Relaxed structures: SnGe3S2Se2

One point defect at a time was put into SnGe3S2Se2: Sn-on-Ge antisite (site 4 of 4); Ge-on-Se antisite (site 1 of 3); S interstitial. The perfect cell has 32 atoms. Its lattice was held, and the atoms relaxed.

SnGe3S2Se2 (Pm), relaxed in rVV10:
{"group": "Pm", "cell": {"a": 4.505, "b": 7.827, "c": 11.157, "beta": 90.64}, "sites": [["Ge", "1a", 0.3717, 0, 0.6398], ["Ge", "1b", 0.1621, 0.5, 0.12], ["Ge", "2c", 0.6218, 0.2499, 0.3643], ["Ge", "2c", 0.8505, 0.2534, 0.882], ["S", "1a", 0.4976, 0, 0.8584], ["S", "1b", 0.5002, 0.5, 0.8578], ["S", "2c", 0.5177, 0.2589, 0.147], ["Se", "1a", 0.0079, 0, 0.3554], ["Se", "1b", 0.0118, 0.5, 0.3505], ["Se", "2c", 0.9745, 0.2414, 0.6543], ["Sn", "1a", 0.1279, 0, 0.1062], ["Sn", "1b", 0.3919, 0.5, 0.6168]]}

A neutral Sn-on-Ge antisite (site 4 of 4) in SnGe3S2Se2 (Pm), 32-atom cell, relaxed in rVV10:
32
Lattice="9.0092 0 -0.0512 4.5046 -7.8267 -0.0256 -4.4426 0 -11.1315" pbc="T T T"
Ge 0.733 -5.858 -9.889
Ge 5.234 -5.823 -9.875
Ge 5.237 -1.969 -9.914
Ge 0.729 -2.004 -9.85
S 2.318 -3.942 -9.608
S 6.822 -3.884 -9.633
S -2.208 0 -9.59
S 2.306 0 -9.621
Se 9.134 -5.941 -7.394
Se 4.629 -1.886 -7.368
Se 4.749 -5.866 -7.329
Se 0.245 -1.961 -7.303
Ge 2.836 0 -7.188
Sn 2.781 -3.914 -6.914
Sn 7.286 -3.913 -6.94
Sn -1.686 0 -6.886
Ge 6.255 -5.864 -4.096
Ge 10.71 -5.865 -4.115
Ge 1.75 -1.962 -4.071
Ge 6.205 -1.962 -4.089
Se 8.975 -3.904 -3.963
Se 4.473 0 -3.984
Se 4.471 -3.922 -3.938
Se 0.023 0 -3.944
S 6.687 -5.793 -1.678
S 11.182 -5.8 -1.702
S 2.183 -2.034 -1.652
S 6.677 -2.027 -1.676
Ge 3.781 -3.92 -1.353
Ge 8.286 -3.907 -1.379
Sn 3.917 0 -1.179
Sn 8.419 0 -1.21

A neutral Ge-on-Se antisite (site 1 of 3) in SnGe3S2Se2 (Pm), 32-atom cell, relaxed in rVV10:
32
Lattice="9.0092 0 -0.0512 4.5046 -7.8267 -0.0256 -4.4426 0 -11.1315" pbc="T T T"
Ge 5.357 -5.875 -9.928
Ge 0.776 -5.873 -9.827
Ge 0.748 -2.101 -9.803
Ge 5.19 -1.924 -9.825
S 6.819 -3.871 -9.679
S 2.356 -0.033 -9.665
S 2.354 -3.99 -9.488
S -2.186 -0.015 -9.482
Ge 4.629 -5.966 -7.456
Ge 7.282 -7.744 -7.3
Se 9.121 -5.948 -7.347
Se 0.156 -1.989 -7.252
Se 4.59 -1.823 -7.256
Sn 7.195 -3.99 -7.045
Ge -1.544 -0.067 -6.981
Sn 2.885 -3.926 -6.689
Ge 10.673 -5.86 -4.173
Se 4.503 -7.779 -4.06
Ge 6.285 -5.846 -4.063
Ge 1.708 -1.958 -4.109
Ge 6.238 -1.899 -4.116
Se 8.952 -7.809 -3.987
Se 8.921 -3.9 -3.982
Se 4.518 -3.892 -3.938
S 11.192 -5.78 -1.753
S 2.141 -2.018 -1.666
S 6.69 -1.995 -1.682
S 6.685 -5.783 -1.644
Ge 3.753 -3.889 -1.375
Ge 8.3 -3.892 -1.389
Sn 12.956 -7.804 -1.32
Sn 8.422 -7.815 -1.181

A neutral S interstitial in SnGe3S2Se2 (Pm), 32-atom cell, relaxed in rVV10:
33
Lattice="9.0092 0 -0.0512 4.5046 -7.8267 -0.0256 -4.4426 0 -11.1315" pbc="T T T"
S 3.488 -3.913 -10.255
Ge 5.235 -5.812 -9.824
Ge 5.235 -2.014 -9.824
Ge 0.589 -6.009 -9.713
Ge 0.589 -1.818 -9.713
S 6.919 -3.913 -9.648
S 2.45 -7.57 -9.52
S 2.45 -0.257 -9.52
S 1.844 -3.913 -8.974
Se 9.051 -6.037 -7.269
Se 4.774 -5.905 -7.259
Se 4.774 -1.921 -7.259
Se 0.042 -1.79 -7.218
Ge 2.83 -7.688 -7.109
Ge 2.83 -0.139 -7.109
Sn 7.233 -3.913 -6.951
Sn 3.058 -3.913 -6.326
Se 9.078 -3.913 -4.226
Ge 1.795 -5.917 -4.063
Ge 6.349 -5.895 -4.132
Ge 1.795 -1.91 -4.063
Ge 6.349 -1.931 -4.132
Se 4.56 -7.806 -3.977
Se 4.56 -0.021 -3.977
Se 4.626 -3.913 -3.815
S 6.792 -5.79 -1.745
S 11.198 -5.808 -1.684
Ge 8.43 -3.913 -1.676
S 6.792 -2.037 -1.745
S 2.189 -2.019 -1.633
Sn 8.503 -7.817 -1.219
Ge 3.73 -3.913 -1.188
Sn 8.503 -0.009 -1.219
